Relaxed structures: Ba5Rh2Au

In Ba5Rh2Au, one Au atom in 4 was replaced by Ni or Ga. All runs used one cell of 32 atoms, in which the atoms and the lattice relaxed.

Ba5Rh2Au (Fmmm), relaxed in r2SCAN:
{"group": "Fmmm", "cell": {"a": 11.864, "b": 11.877, "c": 15.56}, "sites": [["Au", "8f", 0.25, 0.25, 0.25], ["Ba", "8e", 0.25, 0.25, 0], ["Ba", "16m", 0, 0.1703, 0.3676], ["Ba", "16n", 0.1702, 0, 0.1321], ["Rh", "8g", 0.1223, 0, 0.5], ["Rh", "8h", 0, 0.123, 0]]}

Ba5Rh2Au (Fmmm), relaxed in PBEsol:
{"group": "Fmmm", "cell": {"a": 11.644, "b": 11.656, "c": 15.096}, "sites": [["Au", "8f", 0.25, 0.25, 0.25], ["Ba", "8e", 0.25, 0.25, 0], ["Ba", "16m", 0, 0.169, 0.3661], ["Ba", "16n", 0.1689, 0, 0.1337], ["Rh", "8g", 0.1244, 0, 0.5], ["Rh", "8h", 0, 0.125, 0]]}

Ba5Rh2Au (Fmmm), relaxed in HSE06:
{"group": "Fmmm", "cell": {"a": 11.991, "b": 11.992, "c": 15.526}, "sites": [["Au", "8f", 0.25, 0.25, 0.25], ["Ba", "8e", 0.25, 0.25, 0], ["Ba", "16m", 0, 0.1657, 0.3693], ["Ba", "16n", 0.1656, 0, 0.1307], ["Rh", "8g", 0.1306, 0, 0.5], ["Rh", "8h", 0, 0.131, 0]]}

Ni substituting for Au in Ba5Rh2Au (Fmmm), 1 in 4, relaxed in r2SCAN:
{"group": "C222", "cell": {"a": 11.817, "b": 15.579, "c": 11.808}, "sites": [["Au", "2b", 0, 0.5, 0], ["Au", "2c", 0, 0.5, 0.5], ["Au", "2d", 0, 0, 0.5], ["Ba", "4g", 0, 0.2547, 0], ["Ba", "4h", 0, 0.2451, 0.5], ["Ba", "8l", 0.0775, 0.1152, 0.2443], ["Ba", "8l", 0.078, 0.3824, 0.2521], ["Ba", "8l", 0.244, 0.1157, 0.9227], ["Ba", "8l", 0.2481, 0.3826, 0.5786], ["Ni", "2a", 0, 0, 0], ["Rh", "4k", 0.25, 0.25, 0.1322], ["Rh", "4k", 0.25, 0.25, 0.3709], ["Rh", "8l", 0.1301, 0.25, 0.7505]]}

Ni substituting for Au in Ba5Rh2Au (Fmmm), 1 in 4, relaxed in PBEsol:
{"group": "C222", "cell": {"a": 11.606, "b": 15.091, "c": 11.588}, "sites": [["Au", "2b", 0, 0.5, 0], ["Au", "2c", 0, 0.5, 0.5], ["Au", "2d", 0, 0, 0.5], ["Ba", "4g", 0, 0.2539, 0], ["Ba", "4h", 0, 0.2454, 0.5], ["Ba", "8l", 0.0792, 0.1135, 0.2444], ["Ba", "8l", 0.0794, 0.3836, 0.2519], ["Ba", "8l", 0.2443, 0.1146, 0.9215], ["Ba", "8l", 0.2484, 0.3841, 0.5805], ["Ni", "2a", 0, 0, 0], ["Rh", "4k", 0.25, 0.25, 0.1286], ["Rh", "4k", 0.25, 0.25, 0.3737], ["Rh", "8l", 0.1267, 0.2498, 0.7506]]}

Ni substituting for Au in Ba5Rh2Au (Fmmm), 1 in 4, relaxed in HSE06:
{"group": "C222", "cell": {"a": 11.937, "b": 15.507, "c": 11.932}, "sites": [["Au", "2b", 0, 0.5, 0], ["Au", "2c", 0, 0.5, 0.5], ["Au", "2d", 0, 0, 0.5], ["Ba", "4g", 0, 0.2534, 0], ["Ba", "4h", 0, 0.2455, 0.5], ["Ba", "8l", 0.0821, 0.1165, 0.245], ["Ba", "8l", 0.0828, 0.3806, 0.252], ["Ba", "8l", 0.2449, 0.1172, 0.9182], ["Ba", "8l", 0.2482, 0.3812, 0.5834], ["Ni", "2a", 0, 0, 0], ["Rh", "4k", 0.25, 0.25, 0.1244], ["Rh", "4k", 0.25, 0.25, 0.3786], ["Rh", "8l", 0.1221, 0.2494, 0.7508]]}

Ga substituting for Au in Ba5Rh2Au (Fmmm), 1 in 4, relaxed in r2SCAN:
{"group": "C222", "cell": {"a": 11.859, "b": 15.63, "c": 11.895}, "sites": [["Au", "2b", 0, 0.5, 0], ["Au", "2c", 0, 0.5, 0.5], ["Au", "2d", 0, 0, 0.5], ["Ba", "4g", 0, 0.2398, 0], ["Ba", "4h", 0, 0.2464, 0.5], ["Ba", "8l", 0.0782, 0.38, 0.2503], ["Ba", "8l", 0.0797, 0.1166, 0.2522], ["Ba", "8l", 0.244, 0.3825, 0.9223], ["Ba", "8l", 0.2463, 0.382, 0.5799], ["Ga", "2a", 0, 0, 0], ["Rh", "4k", 0.25, 0.25, 0.132], ["Rh", "4k", 0.25, 0.25, 0.3744], ["Rh", "8l", 0.1299, 0.2524, 0.749]]}

Ga substituting for Au in Ba5Rh2Au (Fmmm), 1 in 4, relaxed in PBEsol:
{"group": "C222", "cell": {"a": 11.634, "b": 15.224, "c": 11.648}, "sites": [["Au", "2b", 0, 0.5, 0], ["Au", "2c", 0, 0.5, 0.5], ["Au", "2d", 0, 0, 0.5], ["Ba", "4g", 0, 0.2422, 0], ["Ba", "4h", 0, 0.2477, 0.5], ["Ba", "8l", 0.0792, 0.3816, 0.2501], ["Ba", "8l", 0.08, 0.1158, 0.2528], ["Ba", "8l", 0.2446, 0.3831, 0.9217], ["Ba", "8l", 0.2475, 0.3832, 0.5807], ["Ga", "2a", 0, 0, 0], ["Rh", "4k", 0.25, 0.25, 0.129], ["Rh", "4k", 0.25, 0.25, 0.3762], ["Rh", "8l", 0.1268, 0.2512, 0.7495]]}

Ga substituting for Au in Ba5Rh2Au (Fmmm), 1 in 4, relaxed in HSE06:
{"group": "C222", "cell": {"a": 11.957, "b": 15.61, "c": 11.999}, "sites": [["Au", "2b", 0, 0.5, 0], ["Au", "2c", 0, 0.5, 0.5], ["Au", "2d", 0, 0, 0.5], ["Ba", "4g", 0, 0.2421, 0], ["Ba", "4h", 0, 0.2451, 0.5], ["Ba", "8l", 0.0829, 0.3782, 0.2514], ["Ba", "8l", 0.0839, 0.1185, 0.2501], ["Ba", "8l", 0.2453, 0.3803, 0.5844], ["Ba", "8l", 0.2462, 0.3806, 0.9178], ["Ga", "2a", 0, 0, 0], ["Rh", "4k", 0.25, 0.25, 0.1219], ["Rh", "4k", 0.25, 0.25, 0.3836], ["Rh", "8l", 0.1206, 0.2522, 0.7486]]}
